Relaxed structures: CdAs

Biaxial strain was applied to CdAs in the (001) plane. Positive strain is tensile. The atoms and the rest of the lattice relaxed, so that the only stress is the imposed one.

CdAs (Pbca), relaxed in PBEsol (VASP):
{"group": "Pbca", "cell": {"a": 5.961, "b": 7.819, "c": 8.022}, "sites": [["As", "8c", 0.1343, 0.066, 0.0967], ["Cd", "8c", 0.0461, 0.6298, 0.8617]]}

CdAs (Pbca), -0.8% biaxial strain in the (001) plane, relaxed in PBEsol (VASP):
{"group": "Pbca", "cell": {"a": 5.913, "b": 7.757, "c": 8.082}, "sites": [["As", "8c", 0.1347, 0.0667, 0.0961], ["Cd", "8c", 0.047, 0.6281, 0.8603]]}

CdAs (Pbca), +0.8% biaxial strain in the (001) plane, relaxed in PBEsol (VASP):
{"group": "Pbca", "cell": {"a": 6.008, "b": 7.882, "c": 7.963}, "sites": [["As", "8c", 0.1337, 0.0655, 0.0974], ["Cd", "8c", 0.0454, 0.6314, 0.863]]}

CdAs (Pbca), +1.6% biaxial strain in the (001) plane, relaxed in PBEsol (VASP):
{"group": "Pbca", "cell": {"a": 6.056, "b": 7.944, "c": 7.904}, "sites": [["As", "8c", 0.1332, 0.0651, 0.0979], ["Cd", "8c", 0.045, 0.6329, 0.8642]]}

CdAs (Pbca), +1.6% biaxial strain in the (001) plane, other dimensions held, relaxed in PBEsol (VASP):
{"group": "Pbca", "cell": {"a": 6.056, "b": 7.944, "c": 8.022}, "sites": [["As", "8c", 0.1327, 0.0654, 0.097], ["Cd", "8c", 0.0448, 0.6308, 0.8633]]}
